Relaxed structures: CsRbZrCl6

A uniaxial stress strained CsRbZrCl6 along [110]. Positive strain is tensile. The atoms and the rest of the lattice relaxed, so that the only stress is the imposed one.

CsRbZrCl6 (F-43m), relaxed in PBE (VASP):
{"group": "F-43m", "cell": {"a": 10.603}, "sites": [["Cl", "24f", 0, 0, 0.2343], ["Cs", "4d", 0.25, 0.25, 0.75], ["Rb", "4c", 0.25, 0.25, 0.25], ["Zr", "4a", 0, 0, 0]]}

CsRbZrCl6 (F-43m), -1.6% uniaxial strain along [110], relaxed in PBE (VASP):
{"group": "Imm2", "cell": {"a": 7.377, "b": 7.518, "c": 10.67}, "sites": [["Cl", "2a", 0, 0, 0.2329], ["Cl", "2a", 0, 0, 0.7668], ["Cl", "8e", 0.2375, 0.2338, 0.9999], ["Cs", "2b", 0, 0.5, 0.7521], ["Rb", "2b", 0, 0.5, 0.2489], ["Zr", "2a", 0, 0, 0.9999]]}

CsRbZrCl6 (F-43m), -0.8% uniaxial strain along [110], relaxed in PBE (VASP):
{"group": "Imm2", "cell": {"a": 7.437, "b": 7.509, "c": 10.637}, "sites": [["Cl", "2a", 0, 0, 0.2336], ["Cl", "2a", 0, 0, 0.7663], ["Cl", "8e", 0.2359, 0.234, 0.9999], ["Cs", "2b", 0, 0.5, 0.7511], ["Rb", "2b", 0, 0.5, 0.2495], ["Zr", "2a", 0, 0, 0.9999]]}

CsRbZrCl6 (F-43m), +0.8% uniaxial strain along [110], relaxed in PBE (VASP):
{"group": "Imm2", "cell": {"a": 7.488, "b": 7.557, "c": 10.572}, "sites": [["Cl", "2a", 0, 0, 0.235], ["Cl", "2a", 0, 0, 0.7653], ["Cl", "8e", 0.2345, 0.2327, 0.0001], ["Cs", "2b", 0, 0.5, 0.249], ["Rb", "2b", 0, 0.5, 0.7503], ["Zr", "2a", 0, 0, 0.0001]]}

CsRbZrCl6 (F-43m), +1.6% uniaxial strain along [110], relaxed in PBE (VASP):
{"group": "Imm2", "cell": {"a": 7.479, "b": 7.617, "c": 10.538}, "sites": [["Cl", "2a", 0, 0, 0.2357], ["Cl", "2a", 0, 0, 0.7647], ["Cl", "8e", 0.2347, 0.2311, 0.0002], ["Cs", "2b", 0, 0.5, 0.2481], ["Rb", "2b", 0, 0.5, 0.7504], ["Zr", "2a", 0, 0, 0.0002]]}

CsRbZrCl6 (F-43m), +1.6% uniaxial strain along [110], other dimensions held, relaxed in PBE (VASP):
{"group": "Imm2", "cell": {"a": 7.497, "b": 7.617, "c": 10.602}, "sites": [["Cl", "2a", 0, 0, 0.2344], ["Cl", "2a", 0, 0, 0.766], ["Cl", "8e", 0.2342, 0.231, 0.0002], ["Cs", "2b", 0, 0.5, 0.2484], ["Rb", "2b", 0, 0.5, 0.7502], ["Zr", "2a", 0, 0, 0.0002]]}
